Relaxed structures: SiO2

The outermost plane of O on both faces of a (110) film of SiO2 was replaced by S or Se. The film has 18 atoms in its cell. They relaxed, at the in-plane lattice that an earlier step gave it.

A (110) film of SiO2, about 9 Å thick, relaxed in PBEsol (VASP):
18
Lattice="5.9529 0 0 0 2.6935 0 0 0 21.2341" pbc="T T F"
O 0 0 6.489
Si 0 1.347 7.493
O 1.879 1.347 7.521
O 4.074 1.347 7.521
Si 2.976 0 7.771
O 0 0 8.81
O 2.976 0 9.473
Si 0 0 10.617
O 1.187 1.347 10.617
Si 2.976 1.347 10.617
O 4.766 1.347 10.617
O 2.976 0 11.761
O 0 0 12.424
Si 2.976 0 13.463
Si 0 1.347 13.741
O 1.879 1.347 13.713
O 4.074 1.347 13.713
O 0 0 14.745

A (110) film of SiO2, about 9 Å thick, with S for the outermost O, relaxed in PBEsol (VASP):
18
Lattice="5.9529 0 0 0 2.6935 0 0 0 21.2952" pbc="T T F"
S 0 0 5.901
Si 0 1.347 7.537
O 1.873 1.347 7.627
O 4.08 1.347 7.627
Si 2.976 0 7.797
O 0 0 8.778
O 2.976 0 9.52
Si 0 0 10.648
O 1.164 1.347 10.648
Si 2.976 1.347 10.648
O 4.789 1.347 10.648
O 2.976 0 11.775
O 0 0 12.517
Si 2.976 0 13.498
O 1.873 1.347 13.669
O 4.08 1.347 13.669
Si 0 1.347 13.758
S 0 0 15.394

A (110) film of SiO2, about 9 Å thick, with Se for the outermost O, relaxed in PBEsol (VASP):
18
Lattice="5.9529 0 0 0 2.6935 0 0 0 21.2952" pbc="T T F"
Se 0 0 5.654
Si 0 1.347 7.585
O 1.854 1.347 7.643
O 4.099 1.347 7.643
Si 2.976 0 7.758
O 0 0 8.777
O 2.976 0 9.515
Si 0 0 10.648
O 1.156 1.347 10.648
Si 2.976 1.347 10.648
O 4.797 1.347 10.648
O 2.976 0 11.78
O 0 0 12.518
Si 2.976 0 13.537
Si 0 1.347 13.71
O 1.854 1.347 13.652
O 4.099 1.347 13.652
Se 0 0 15.641
